Computed properties of Co3Ni (C2/m)

The starting structure is that of NiFe (R-3m), with Fe replaced by Co and half of the Ni replaced by Co in one ordered arrangement.

PBEsol: plane-wave DFT (VASP), gave the structure
PET-OMat-S: machine-learned potential, relaxed for itself
LAK: meta-GGA DFT (VASP), at the PBEsol geometry
LDA: all-electron DFT (FLEUR), at the PBEsol geometry

Computing times, on virtual CPUs of a shared AMD EPYC server
Method | k-points | One run
PBEsol (VASP) | 16×16×9 | not given
LDA (FLEUR) | 16×16×9 | 14 min on 4 CPUs
LAK (VASP) | 16×16×9 | not given
PET-OMat-S | n/a | 1.9 s on 1 CPU
One run is the wall time to compute the 4-atom cell from scratch, at fixed geometry with those k-points, plus any analysis of its bands, orbitals and charges, which differs between methods.

The density of states is a broadened average over interpolated bands, and can be 20% or more from the value at the Fermi level itself. Bulk Co3Ni was computed with parallel spins. At its relaxed geometry under PBEsol, the lower of two antiparallel starts ends about 90 meV per magnetic atom higher, and no other order was tried.

The crystal is monoclinic (C2/m). Its primitive cell in POSCAR format:
Co3Ni
1.0
4.0589 -1.2189 -0.0005
4.0589 1.2189 -0.0005
-0.7304 0 4.1857
Co Ni
3 1
Direct
0.7512 0.7512 0.7518
0.5 0.5 0
0.2488 0.2488 0.2482
0 0 0.5

Formation energy (eV/atom): PBEsol gives 0.013, PET-OMat-S gives 0.009
Spin moment per atom (μB): PBEsol gives 1.36, LAK gives 1.57, LDA gives 1.32
Volume per atom (Å³): PBEsol gives 10.35, PET-OMat-S gives 10.82
Bulk modulus (GPa): PET-OMat-S gives 172
Density of states within 0.4 eV of E_F (states/eV per atom): PBEsol gives 1.16, LAK gives 0.87, LDA gives 1.28

It has no band gap in PBEsol, and the states at the Fermi level are mainly Co d.

A sample of this composition has been made, with a cell that fits Fm-3m (Evdokimenko et al., 2022).

At 0 K, PET-OMat-S finds no imaginary vibration in a supercell of 32 atoms.